Relaxed structures: Mg5S3Se2

Biaxial strain was applied to Mg5S3Se2 in the (001) plane. Positive strain is tensile. Indices refer to the conventional cell of the ordered crystal (Cm). On the cubic axes of the simpler crystal in which S and Se aren't told apart, (001) is of the type {311}. The atoms and the rest of the lattice relaxed, so that the only stress is the imposed one.

Mg5S3Se2 (Cm), relaxed in r2SCAN (our DFT code):
{"group": "Cm", "cell": {"a": 13.553, "b": 4.084, "c": 10.001, "beta": 119.63}, "sites": [["Mg", "2a", 0.0943, 0.5, 0.3966], ["Mg", "2a", 0.1996, 0, 0.7879], ["Mg", "2a", 0.304, 0.5, 0.201], ["Mg", "2a", 0.4091, 0, 0.6145], ["Mg", "2a", 0.4936, 0.5, 0.0004], ["S", "2a", 0.1011, 0.5, 0.6468], ["S", "2a", 0.4, 0, 0.854], ["S", "2a", 0.5, 0.5, 0.2506], ["Se", "2a", 0.1966, 0, 0.0427], ["Se", "2a", 0.3017, 0.5, 0.4555]]}

Mg5S3Se2 (Cm), relaxed in LDA (VASP):
{"group": "Cm", "cell": {"a": 13.403, "b": 4.04, "c": 9.889, "beta": 119.66}, "sites": [["Mg", "2a", 0.0941, 0.5, 0.3963], ["Mg", "2a", 0.1996, 0, 0.7873], ["Mg", "2a", 0.304, 0.5, 0.201], ["Mg", "2a", 0.4094, 0, 0.6152], ["Mg", "2a", 0.4934, 0.5, 0.0006], ["S", "2a", 0.0001, 0, 0.2507], ["S", "2a", 0.1012, 0.5, 0.6467], ["S", "2a", 0.4001, 0, 0.8545], ["Se", "2a", 0.1963, 0, 0.042], ["Se", "2a", 0.3017, 0.5, 0.4557]]}

Mg5S3Se2 (Cm), -2.4% biaxial strain in the (001) plane, relaxed in r2SCAN (our DFT code):
{"group": "Cm", "cell": {"a": 13.229, "b": 3.986, "c": 10.059, "beta": 117.35}, "sites": [["Mg", "2a", 0.007, 0, 0.9988], ["Mg", "2a", 0.0922, 0.5, 0.3855], ["Mg", "2a", 0.1967, 0, 0.7982], ["Mg", "2a", 0.3008, 0.5, 0.211], ["Mg", "2a", 0.4066, 0, 0.6025], ["S", "2a", 0.0993, 0.5, 0.1469], ["S", "2a", 0.3983, 0, 0.3537], ["S", "2a", 0.4992, 0.5, 0.7503], ["Se", "2a", 0.1979, 0, 0.5455], ["Se", "2a", 0.3021, 0.5, 0.9576]]}

Mg5S3Se2 (Cm), -2.4% biaxial strain in the (001) plane, relaxed in PBEsol (our DFT code):
{"group": "Cm", "cell": {"a": 13.206, "b": 3.979, "c": 10.051, "beta": 117.31}, "sites": [["Mg", "2a", 0.0931, 0.5, 0.3974], ["Mg", "2a", 0.1993, 0, 0.7885], ["Mg", "2a", 0.3033, 0.5, 0.2019], ["Mg", "2a", 0.408, 0, 0.615], ["Mg", "2a", 0.4928, 0.5, 0.0014], ["S", "2a", 0.001, 0, 0.2497], ["S", "2a", 0.1018, 0.5, 0.6461], ["S", "2a", 0.4008, 0, 0.8534], ["Se", "2a", 0.1977, 0, 0.0419], ["Se", "2a", 0.3021, 0.5, 0.4546]]}

Mg5S3Se2 (Cm), -2.4% biaxial strain in the (001) plane, relaxed in LDA (VASP):
{"group": "Cm", "cell": {"a": 13.083, "b": 3.943, "c": 9.957, "beta": 117.27}, "sites": [["Mg", "2a", 0.0932, 0.5, 0.3974], ["Mg", "2a", 0.1992, 0, 0.7885], ["Mg", "2a", 0.3032, 0.5, 0.2019], ["Mg", "2a", 0.408, 0, 0.615], ["Mg", "2a", 0.4928, 0.5, 0.0014], ["S", "2a", 0.001, 0, 0.2498], ["S", "2a", 0.1019, 0.5, 0.6461], ["S", "2a", 0.4009, 0, 0.8535], ["Se", "2a", 0.1977, 0, 0.0418], ["Se", "2a", 0.3021, 0.5, 0.4547]]}

Mg5S3Se2 (Cm), -1.2% biaxial strain in the (001) plane, relaxed in r2SCAN (our DFT code):
{"group": "Cm", "cell": {"a": 13.391, "b": 4.035, "c": 10.026, "beta": 118.45}, "sites": [["Mg", "2a", 0.0067, 0, 0.9992], ["Mg", "2a", 0.0916, 0.5, 0.3856], ["Mg", "2a", 0.1963, 0, 0.7986], ["Mg", "2a", 0.3005, 0.5, 0.2116], ["Mg", "2a", 0.4061, 0, 0.603], ["S", "2a", 0.0997, 0.5, 0.1464], ["S", "2a", 0.3986, 0, 0.3534], ["S", "2a", 0.4996, 0.5, 0.7498], ["Se", "2a", 0.1981, 0, 0.545], ["Se", "2a", 0.3028, 0.5, 0.9574]]}

Mg5S3Se2 (Cm), -1.2% biaxial strain in the (001) plane, relaxed in PBEsol (our DFT code):
{"group": "Cm", "cell": {"a": 13.368, "b": 4.028, "c": 10.012, "beta": 118.43}, "sites": [["Mg", "2a", 0.0936, 0.5, 0.3969], ["Mg", "2a", 0.1995, 0, 0.7879], ["Mg", "2a", 0.3037, 0.5, 0.2014], ["Mg", "2a", 0.4088, 0, 0.615], ["Mg", "2a", 0.4931, 0.5, 0.0009], ["S", "2a", 0.0005, 0, 0.2503], ["S", "2a", 0.1015, 0.5, 0.6464], ["S", "2a", 0.4004, 0, 0.8539], ["Se", "2a", 0.197, 0, 0.0421], ["Se", "2a", 0.3019, 0.5, 0.4552]]}

Mg5S3Se2 (Cm), -1.2% biaxial strain in the (001) plane, relaxed in LDA (VASP):
{"group": "Cm", "cell": {"a": 13.243, "b": 3.991, "c": 9.919, "beta": 118.42}, "sites": [["Mg", "2a", 0.0068, 0, 0.999], ["Mg", "2a", 0.0913, 0.5, 0.385], ["Mg", "2a", 0.1964, 0, 0.7986], ["Mg", "2a", 0.3006, 0.5, 0.2121], ["Mg", "2a", 0.4063, 0, 0.6032], ["S", "2a", 0.0995, 0.5, 0.146], ["S", "2a", 0.3985, 0, 0.3536], ["S", "2a", 0.4995, 0.5, 0.7497], ["Se", "2a", 0.1981, 0, 0.5448], ["Se", "2a", 0.303, 0.5, 0.958]]}

Mg5S3Se2 (Cm), +1.2% biaxial strain in the (001) plane, relaxed in r2SCAN (our DFT code):
{"group": "Cm", "cell": {"a": 13.716, "b": 4.133, "c": 9.982, "beta": 120.89}, "sites": [["Mg", "2a", 0.0946, 0.5, 0.3962], ["Mg", "2a", 0.1998, 0, 0.7875], ["Mg", "2a", 0.3043, 0.5, 0.2007], ["Mg", "2a", 0.4097, 0, 0.6147], ["Mg", "2a", 0.4937, 0.5, 0.0001], ["S", "2a", 0.1009, 0.5, 0.647], ["S", "2a", 0.3997, 0, 0.8544], ["S", "2a", 0.4997, 0.5, 0.2509], ["Se", "2a", 0.1961, 0, 0.0426], ["Se", "2a", 0.3016, 0.5, 0.4559]]}

Mg5S3Se2 (Cm), +1.2% biaxial strain in the (001) plane, relaxed in PBEsol (our DFT code):
{"group": "Cm", "cell": {"a": 13.693, "b": 4.126, "c": 9.961, "beta": 120.99}, "sites": [["Mg", "2a", 0.0065, 0, 0.9998], ["Mg", "2a", 0.0898, 0.5, 0.3846], ["Mg", "2a", 0.1957, 0, 0.7993], ["Mg", "2a", 0.3002, 0.5, 0.2131], ["Mg", "2a", 0.4056, 0, 0.6041], ["S", "2a", 0.0003, 0, 0.7489], ["S", "2a", 0.1002, 0.5, 0.1453], ["S", "2a", 0.399, 0, 0.3531], ["Se", "2a", 0.1984, 0, 0.5438], ["Se", "2a", 0.3043, 0.5, 0.958]]}

Mg5S3Se2 (Cm), +1.2% biaxial strain in the (001) plane, relaxed in LDA (VASP):
{"group": "Cm", "cell": {"a": 13.565, "b": 4.088, "c": 9.867, "beta": 121.02}, "sites": [["Mg", "2a", 0.0064, 0, 0.9998], ["Mg", "2a", 0.0898, 0.5, 0.3845], ["Mg", "2a", 0.1957, 0, 0.7993], ["Mg", "2a", 0.3003, 0.5, 0.2131], ["Mg", "2a", 0.4055, 0, 0.6041], ["S", "2a", 0.0003, 0, 0.7489], ["S", "2a", 0.1002, 0.5, 0.1452], ["S", "2a", 0.399, 0, 0.3531], ["Se", "2a", 0.1984, 0, 0.5438], ["Se", "2a", 0.3044, 0.5, 0.9581]]}

Mg5S3Se2 (Cm), +2.4% biaxial strain in the (001) plane, relaxed in r2SCAN (our DFT code):
{"group": "Cm", "cell": {"a": 13.88, "b": 4.182, "c": 9.971, "beta": 122.23}, "sites": [["Mg", "2a", 0.0062, 0, 0.0002], ["Mg", "2a", 0.0896, 0.5, 0.385], ["Mg", "2a", 0.1954, 0, 0.7996], ["Mg", "2a", 0.3001, 0.5, 0.2128], ["Mg", "2a", 0.4051, 0, 0.6042], ["S", "2a", 0.0006, 0, 0.7488], ["S", "2a", 0.1005, 0.5, 0.1453], ["S", "2a", 0.3993, 0, 0.3529], ["Se", "2a", 0.1985, 0, 0.5437], ["Se", "2a", 0.3045, 0.5, 0.9575]]}

Mg5S3Se2 (Cm), +2.4% biaxial strain in the (001) plane, relaxed in PBEsol (our DFT code):
{"group": "Cm", "cell": {"a": 13.856, "b": 4.175, "c": 9.95, "beta": 122.47}, "sites": [["Mg", "2a", 0.0064, 0, 0.0001], ["Mg", "2a", 0.089, 0.5, 0.384], ["Mg", "2a", 0.1954, 0, 0.7995], ["Mg", "2a", 0.3002, 0.5, 0.2134], ["Mg", "2a", 0.4053, 0, 0.6044], ["S", "2a", 0.0006, 0, 0.7487], ["S", "2a", 0.1004, 0.5, 0.145], ["S", "2a", 0.3992, 0, 0.353], ["Se", "2a", 0.1984, 0, 0.5435], ["Se", "2a", 0.305, 0.5, 0.9583]]}

Mg5S3Se2 (Cm), +2.4% biaxial strain in the (001) plane, relaxed in LDA (VASP):
{"group": "Cm", "cell": {"a": 13.727, "b": 4.137, "c": 9.853, "beta": 122.5}, "sites": [["Mg", "2a", 0.0948, 0.5, 0.3955], ["Mg", "2a", 0.1998, 0, 0.7865], ["Mg", "2a", 0.3045, 0.5, 0.2004], ["Mg", "2a", 0.411, 0, 0.616], ["Mg", "2a", 0.4937, 0.5, 0.9999], ["S", "2a", 0.1007, 0.5, 0.6469], ["S", "2a", 0.3996, 0, 0.8551], ["S", "2a", 0.4994, 0.5, 0.2514], ["Se", "2a", 0.1949, 0, 0.0416], ["Se", "2a", 0.3016, 0.5, 0.4566]]}

Mg5S3Se2 (Cm), +2.4% biaxial strain in the (001) plane, other dimensions held, relaxed in r2SCAN (our DFT code):
{"group": "Cm", "cell": {"a": 13.879, "b": 4.182, "c": 10.06, "beta": 120.22}, "sites": [["Mg", "2a", 0.0063, 0, 0.0005], ["Mg", "2a", 0.0908, 0.5, 0.3864], ["Mg", "2a", 0.1956, 0, 0.7997], ["Mg", "2a", 0.3001, 0.5, 0.2123], ["Mg", "2a", 0.4055, 0, 0.6039], ["S", "2a", 0.0005, 0, 0.749], ["S", "2a", 0.1004, 0.5, 0.1457], ["S", "2a", 0.3991, 0, 0.3524], ["Se", "2a", 0.1984, 0, 0.5438], ["Se", "2a", 0.3035, 0.5, 0.9563]]}

Mg5S3Se2 (Cm), +2.4% biaxial strain in the (001) plane, other dimensions held, relaxed in PBEsol (our DFT code):
{"group": "Cm", "cell": {"a": 13.854, "b": 4.175, "c": 10.041, "beta": 120.24}, "sites": [["Mg", "2a", 0.0943, 0.5, 0.3958], ["Mg", "2a", 0.1999, 0, 0.7871], ["Mg", "2a", 0.3045, 0.5, 0.2003], ["Mg", "2a", 0.4096, 0, 0.6141], ["Mg", "2a", 0.4935, 0.5, 0.9995], ["S", "2a", 0.101, 0.5, 0.6475], ["S", "2a", 0.3997, 0, 0.8546], ["S", "2a", 0.4996, 0.5, 0.2512], ["Se", "2a", 0.1962, 0, 0.0433], ["Se", "2a", 0.3015, 0.5, 0.4564]]}

Mg5S3Se2 (Cm), +2.4% biaxial strain in the (001) plane, other dimensions held, relaxed in LDA (VASP):
{"group": "Cm", "cell": {"a": 13.725, "b": 4.137, "c": 9.948, "beta": 120.25}, "sites": [["Mg", "2a", 0.0064, 0, 0.0005], ["Mg", "2a", 0.0904, 0.5, 0.3859], ["Mg", "2a", 0.1956, 0, 0.7997], ["Mg", "2a", 0.3001, 0.5, 0.2129], ["Mg", "2a", 0.4056, 0, 0.6042], ["S", "2a", 0.0003, 0, 0.7488], ["S", "2a", 0.1003, 0.5, 0.1453], ["S", "2a", 0.399, 0, 0.3525], ["Se", "2a", 0.1985, 0, 0.5435], ["Se", "2a", 0.3038, 0.5, 0.9568]]}
